Monoclinic SnSiGe2Se8 from first principles

SnSiGe2Se8 was derived from SnGe3Se8 (C2; itself made from GeSe2 by substitution) by replacing 33.3% of the Ge by Si in an ordered pattern.

We optimised the atoms and lattice with plane-wave HSE06 in our DFT code, keeping the symmetry. We then ran GLLB-SC (GPAW) on the result. For comparison we relaxed it with r2SCAN (our DFT code) and the machine-learned potential MACE-MPA-0.

Computing times, on virtual CPUs of a shared AMD EPYC server
Method | k-points | One run
HSE06 (our DFT code) | 3×3×2 | 81 s on 2 CPUs
r2SCAN (our DFT code) | 4×4×3 | 1.7 min on 1 CPU
GLLB-SC (GPAW) | 4×4×3 | not given
RS-DDH (VASP) | 2×2×2 | not given
MACE-MPA-0 | n/a | under 1 s on 1 CPU
One run is the wall time to compute the 12-atom cell from scratch, at fixed geometry with those k-points, plus any analysis of its bands, orbitals and charges, which differs between methods. One run of RS-DDH (VASP) leaves out the run for its permittivity. Semilocal runs correct the energies, forces and stresses of HSE06 (our DFT code) for a coarse k-mesh, and a single run's time leaves them out.

The HSE06 k-mesh is coarse, which can put its gap about 0.05 eV off.

The crystal is monoclinic, C2 (No. 5), with a = 8.566 Å, b = 9.572 Å, c = 8.597 Å, β = 90.1°. Its sites are Si 2a (0, 0.007, 0); Ge 4c (0.259, 0.250, 0.239); Se 4c (0.017, 0.127, 0.229), 4c (0.257, 0.361, 0.484), 4c (0.269, 0.388, 0.010), 4c (0.493, 0.122, 0.241); Sn 2b (0, 0.494, 1/2). Si has 4 Se at 2.28 to 2.29 Å; Sn has 4 Se at 2.54 Å; Ge has 4 Se at 2.35 to 2.39 Å.

Property | HSE06 | r2SCAN | MACE-MPA-0 | GLLB-SC
Band gap (eV) | 2.59 | 1.98 | n/a | 2.97
Formation energy (eV/atom) | −0.374 | −0.379 | −0.317 | n/a
Volume per atom (Å³) | 29.37 | 28.93 | 29.60 | n/a
Bulk modulus (GPa) | 17 | 19 | 17 | n/a
Harmonic-mean hole mass (m_e) | n/a | 0.59 | n/a | 0.67
Shear modulus (GPa) | 12 | 12 | 10 | n/a
Debye temperature from elasticity (K) | 175 | 178 | 166 | n/a

In HSE06 the gap is direct.

At 0 K, PBEsol in our DFT code finds no imaginary vibration at the zone centre.